Relaxed structures: IrPTe

One point defect at a time was put into IrPTe: Ir vacancy; P-on-Ir antisite. The perfect cell has 24 atoms. Its lattice was held, and the atoms relaxed.

IrPTe (P213), relaxed in OFR2 (VASP):
{"group": "P2_13", "cell": {"a": 6.045}, "sites": [["Ir", "4a", 0.2301, 0.7301, 0.7699], ["P", "4a", 0.131, 0.369, 0.631], ["Te", "4a", 0.1289, 0.8711, 0.3711]]}

A neutral Ir vacancy in IrPTe (P213), 24-atom cell, relaxed in r2SCAN (our DFT code):
{"group": "R3", "cell": {"a": 8.575, "c": 21.004}, "sites": [["Ir", "3a", 0, 0, 0.6349], ["Ir", "9b", 0.0138, 0.5241, 0.12], ["Ir", "9b", 0.0153, 0.5286, 0.621], ["P", "3a", 0, 0, 0.4326], ["P", "3a", 0, 0, 0.934], ["P", "9b", 0.0045, 0.7309, 0.1907], ["P", "9b", 0.0121, 0.7568, 0.6884], ["Te", "3a", 0, 0, 0.3137], ["Te", "3a", 0, 0, 0.8132], ["Te", "9b", 0.0875, 0.4109, 0.2276], ["Te", "9b", 0.0947, 0.4251, 0.731]]}

A neutral Ir vacancy in IrPTe (P213), 24-atom cell, relaxed in PBEsol (our DFT code):
{"group": "R3", "cell": {"a": 8.518, "c": 20.865}, "sites": [["Ir", "3a", 0, 0, 0.6355], ["Ir", "9b", 0.0147, 0.5252, 0.1197], ["Ir", "9b", 0.0158, 0.5295, 0.6209], ["P", "3a", 0, 0, 0.4331], ["P", "3a", 0, 0, 0.9343], ["P", "9b", 0.003, 0.7333, 0.1896], ["P", "9b", 0.0112, 0.7561, 0.6883], ["Te", "3a", 0, 0, 0.3133], ["Te", "3a", 0, 0, 0.8126], ["Te", "9b", 0.0866, 0.4119, 0.2279], ["Te", "9b", 0.096, 0.429, 0.7321]]}

A neutral Ir vacancy in IrPTe (P213), 24-atom cell, relaxed in OFR2 (VASP):
{"group": "R3", "cell": {"a": 8.548, "c": 20.939}, "sites": [["Ir", "3a", 0, 0, 0.6348], ["Ir", "9b", 0.0137, 0.5235, 0.12], ["Ir", "9b", 0.0149, 0.5277, 0.6211], ["P", "3a", 0, 0, 0.4329], ["P", "3a", 0, 0, 0.9342], ["P", "9b", 0.0039, 0.733, 0.19], ["P", "9b", 0.0115, 0.7563, 0.6884], ["Te", "3a", 0, 0, 0.3136], ["Te", "3a", 0, 0, 0.8129], ["Te", "9b", 0.0872, 0.4114, 0.2277], ["Te", "9b", 0.0954, 0.4268, 0.7314]]}

A neutral P-on-Ir antisite in IrPTe (P213), 24-atom cell, relaxed in r2SCAN (our DFT code):
{"group": "R3", "cell": {"a": 8.575, "c": 21.004}, "sites": [["Ir", "3a", 0, 0, 0.634], ["Ir", "9b", 0.0127, 0.5311, 0.12], ["Ir", "9b", 0.0144, 0.5286, 0.6212], ["P", "3a", 0, 0, 0.1454], ["P", "3a", 0, 0, 0.4333], ["P", "3a", 0, 0, 0.9345], ["P", "9b", 0.008, 0.7438, 0.1909], ["P", "9b", 0.0127, 0.7573, 0.6878], ["Te", "3a", 0, 0, 0.3143], ["Te", "3a", 0, 0, 0.8137], ["Te", "9b", 0.0768, 0.4079, 0.7277], ["Te", "9b", 0.0846, 0.4132, 0.2273]]}

A neutral P-on-Ir antisite in IrPTe (P213), 24-atom cell, relaxed in PBEsol (our DFT code):
{"group": "R3", "cell": {"a": 8.518, "c": 20.865}, "sites": [["Ir", "3a", 0, 0, 0.6345], ["Ir", "9b", 0.0137, 0.5326, 0.1198], ["Ir", "9b", 0.0153, 0.5302, 0.6211], ["P", "3a", 0, 0, 0.1456], ["P", "3a", 0, 0, 0.4337], ["P", "3a", 0, 0, 0.9348], ["P", "9b", 0.0066, 0.7434, 0.1905], ["P", "9b", 0.0119, 0.7569, 0.6877], ["Te", "3a", 0, 0, 0.3136], ["Te", "3a", 0, 0, 0.8129], ["Te", "9b", 0.0002, 0.2566, 0.0618], ["Te", "9b", 0.0835, 0.4139, 0.2275]]}

A neutral P-on-Ir antisite in IrPTe (P213), 24-atom cell, relaxed in OFR2 (VASP):
{"group": "R3", "cell": {"a": 8.548, "c": 20.939}, "sites": [["Ir", "3a", 0, 0, 0.6338], ["Ir", "9b", 0.0127, 0.5302, 0.1201], ["Ir", "9b", 0.0142, 0.5281, 0.6213], ["P", "3a", 0, 0, 0.1451], ["P", "3a", 0, 0, 0.4335], ["P", "3a", 0, 0, 0.9347], ["P", "9b", 0.0073, 0.7432, 0.1907], ["P", "9b", 0.012, 0.7569, 0.6878], ["Te", "3a", 0, 0, 0.314], ["Te", "3a", 0, 0, 0.8134], ["Te", "9b", 0.0772, 0.409, 0.7279], ["Te", "9b", 0.0844, 0.4134, 0.2274]]}
